Orthorhombic IrNi3Ge2Si2 from first principles

This crystal was derived from CoNi3Ge2Si2 (Amm2; itself made from NiSi by substitution) by replacing Co by Ir.

Method
VASP relaxed the cell in r2SCAN, with PBE PAW potentials (Si, Ni, Ge_d, Ir), a 500 eV cutoff, Gaussian smearing of 0.1 eV. A copy was also relaxed with PBEsol (VASP) and the machine-learned potential SevenNet-0.

Computing times, on virtual CPUs of a shared AMD EPYC server
Method | k-points | One run
r2SCAN (VASP) | 13×8×8 | not given
r2SCAN (GPAW) | 13×8×8 | 5.4 min on 8 CPUs
PBEsol (VASP) | 13×8×8 | not given
rMS-RPBEl (VASP) | 13×8×8 | not given
MS2 (VASP) | 13×8×8 | not given
HSE06 (VASP) | 10×6×6 | not given
SevenNet-0 | n/a | under 1 s on 1 CPU
One run is the wall time to compute the 8-atom cell from scratch, at fixed geometry with those k-points, plus any analysis of its bands, orbitals and charges, which differs between methods. HSE06 (VASP) takes its exact exchange from every second k-point along each axis.

The properties listed below are for a state with no moment on Ni. The density of states is a broadened average over interpolated bands, and can be 20% or more from the value at the Fermi level itself.

Structure
data_IrNi3Ge2Si2
_symmetry_space_group_name_H-M 'Amm2'
_symmetry_Int_Tables_number 38
_cell_length_a 3.392
_cell_length_b 6.284
_cell_length_c 9.603
_cell_angle_alpha 90
_cell_angle_beta 90
_cell_angle_gamma 90
loop_
_atom_site_label
_atom_site_fract_x
_atom_site_fract_y
_atom_site_fract_z
Si1 0.5 0 0.8305
Si2 0.5 0 0.3351
Ir1 0.5 0 0.0749
Ni1 0 0.2279 0.4175
Ni2 0.5 0 0.5816
Ge1 0 0.2553 0.1714

Properties
Method | Formation energy (eV/atom) | Volume per atom (Å³) | Bulk modulus (GPa) | Density of states at E_F (states/eV per atom)
r2SCAN | −0.287 | 12.79 | n/a | 0.18
PBEsol | −0.391 | 12.67 | n/a | 0.19
SevenNet-0 | −0.360 | 13.09 | 207 | n/a

It has no band gap in r2SCAN. It has none in HSE06 either.

Stability
At 0 K, SevenNet-0 finds no imaginary vibration in a supercell of 16 atoms.